Crystal record: Sc2InGa3N6 (Pm)

The starting structure is that of ScN (Fm-3m), with 1/2 of the Sc replaced by Ga and 1/6 of the Sc replaced by In in one ordered arrangement.

Structure relaxed by PBEsol in the program VASP. Relaxed separately: the machine-learned potential PET-OMat-S.

Computing times, on virtual CPUs of a shared server
Method | k-points | One run
PBEsol (VASP) | 5×8×3 | 5.2 min on 2 CPUs
PET-OMat-S | n/a | under 1 s on 1 CPU
One run is the wall time to compute the 12-atom cell from scratch, at fixed geometry with those k-points, plus any analysis of its bands, orbitals and charges, which differs between methods.

Monoclinic, Pm (No. 6), with a = 5.365 Å, b = 3.113 Å, c = 7.591 Å, β = 90.1°
N 1a (0.673, 0, 0.155), 1b (0.167, 1/2, 0.146), 1a (0.993, 0, 0.505), 1b (0.818, 1/2, 0.837), 1b (0.513, 1/2, 0.514), 1a (0.336, 0, 0.840)
Sc 1b (0.165, 1/2, 0.678), 1b (0.832, 1/2, 0.330)
Ga 1a (0.997, 0, 0.000), 1b (0.501, 1/2, 0.993), 1a (0.668, 0, 0.669)
In 1a (0.335, 0, 0.332)

Sc has 6 N at 2.18 to 2.28 Å; In has 6 N at 2.25 to 2.29 Å; Ga has 6 N at 2.07 to 2.20 Å.

Property | PBEsol | PET-OMat-S
Band gap (eV) | 0.39 | n/a
Formation energy (eV/atom) | −0.707 | −0.576
Volume per atom (Å³) | 10.57 | 10.95
Bulk modulus (GPa) | n/a | 188
Harmonic-mean electron mass (m_e) | 0.221 | n/a

In PBEsol the gap is indirect; the valence edge is mainly N p; the conduction edge is mainly Ga s and In s.

At 0 K, PET-OMat-S finds no imaginary vibration in a supercell of 48 atoms.